Orthorhombic Li4MoRu3P4 from first principles

Li4MoRu3P4 was derived from Li4MoFe3P4 (Amm2; itself made from LiFeP by substitution) by replacing Fe by Ru.

How was it computed?
We optimised the atoms and lattice with plane-wave PBE in VASP, keeping the symmetry. For comparison we relaxed it with the machine-learned potential MACE-MPA-0.

Computing times, on virtual CPUs of a shared server
Method | k-points | One run
PBE (VASP) | 8×5×5 | 3.4 min on 2 CPUs
r2SCAN (VASP) | 8×5×5 | 4.6 min on 2 CPUs
MACE-MPA-0 | n/a | under 1 s on 1 CPU
One run is the wall time to compute the 12-atom cell from scratch, at fixed geometry with those k-points, plus any analysis of its bands, orbitals and charges, which differs between methods.

The density of states is a broadened average over interpolated bands, and can be 20% or more from the value at the Fermi level itself. The formation energy's elemental references include orthorhombic P.

What does the calculation predict?
Formation energy (eV/atom): PBE gives −0.615, MACE-MPA-0 gives −0.592
Volume per atom (Å³): PBE gives 15.60, MACE-MPA-0 gives 15.69
Bulk modulus (GPa): MACE-MPA-0 gives 67
Density of states within 0.4 eV of E_F (states/eV per atom): PBE gives 0.48

It has no band gap in PBE, and the states at the Fermi level are mainly Ru d and Mo d.

What is known of its stability?
At 0 K, MACE-MPA-0 finds no imaginary vibration in a supercell of 24 atoms.

Where are the atoms?
The crystal is orthorhombic (Amm2). Its primitive cell in POSCAR format:
Li4MoRu3P4
1.0
0 0 3.9339
3.1258 -6.5047 0
7.2137 0.2106 0
Li P Ru Mo
4 4 3 1
Direct
0.5 0.6804 0.6804
0 0.0666 0.5809
0.5 0.171 0.171
0 0.5809 0.0666
0 0.8641 0.3598
0.5 0.8974 0.8974
0 0.3598 0.8641
0.5 0.3814 0.3814
0 0.0019 0.0019
0.5 0.2545 0.7448
0.5 0.7448 0.2545
0 0.4971 0.4971